Tetragonal MoAlGe from first principles

This crystal was derived from WGe2 (I4/mmm) by replacing 50% of the Ge by Al in an ordered pattern, then replacing W by Mo.

Structure relaxed by r2SCAN in our DFT code. Relaxed separately: the hybrid HSE06 (our DFT code), PBEsol (GPAW) and PBEsol+SOC (our DFT code).

Computing times, on virtual CPUs of a shared AMD EPYC server
Method | k-points | One run
r2SCAN (our DFT code) | 12×12×12 | 38 s on 1 CPU
r2SCAN (GPAW) | 12×12×12 | not given
PBEsol (GPAW) | 12×12×12 | not given
PBEsol+SOC (our DFT code) | 12×12×12 | 3 min on 1 CPU
MS-B86bl (VASP) | 12×12×12 | not given
SCAN (GPAW) | 12×12×12 | not given
HSE06 (our DFT code) | 10×10×10 | 42 s on 4 CPUs
RPA@r2SCAN (VASP) | n/a | not given
One run is the wall time to compute the 3-atom cell from scratch, at fixed geometry with those k-points, plus any analysis of its bands, orbitals and charges, which differs between methods. The RPA's time for a cell covers about twenty starts of its program, on the primitive cell and several k-meshes, which count as one run.

The Fermi velocity is from interpolated bands, which at times puts it 10 to 20% too low. HSE06 tends to make a metal's bands too wide and its moments too large, so a GGA is often nearer to measurement. The density of states is a broadened average over interpolated bands, and can be 20% or more from the value at the Fermi level itself.

Property | r2SCAN | HSE06 | PBEsol | PBEsol+SOC
Formation energy (eV/atom) | −0.176 | −0.204 | −0.243 | −0.237
Volume per atom (Å³) | 15.02 | 14.89 | 14.91 | 14.88
Bulk modulus (GPa) | n/a | 173 | n/a | n/a
Density of states at E_F (states/eV per atom) | 0.59 | 0.46 | 0.65 | 0.65
Shear modulus (GPa) | n/a | 103 | n/a | n/a
Highest phonon at Γ (cm⁻¹) | n/a | 335 | n/a | n/a
Mean Fermi velocity (10⁵ m/s) | 3.1 | 3.8 | 2.9 | 3.0

It has no band gap in r2SCAN, and the states at the Fermi level are mainly Mo d. It has none in HSE06 either. The machine-learned potential PET-OMat-S disagrees on the shear modulus, giving 63 GPa.

At 0 K, HSE06 finds no imaginary vibration at the zone centre. The RPA's numerical error is about 5 meV per atom in a crystal with a clear gap and 15 in one without, or at times three times that, so it doesn't resolve smaller differences. In RPA@r2SCAN (VASP), at the r2SCAN geometry, this crystal's formation energy from the elements is −0.208 eV/atom.

The crystal is tetragonal (I4mm). Its primitive cell in POSCAR format:
MoAlGe
1.0
0 3.2638 0
3.2638 0 0
-1.6319 -1.6319 -4.2291
Ge Al Mo
1 1 1
Direct
0.6608 0.6608 0.3216
0.3331 0.3331 0.6662
0.0061 0.0061 0.0121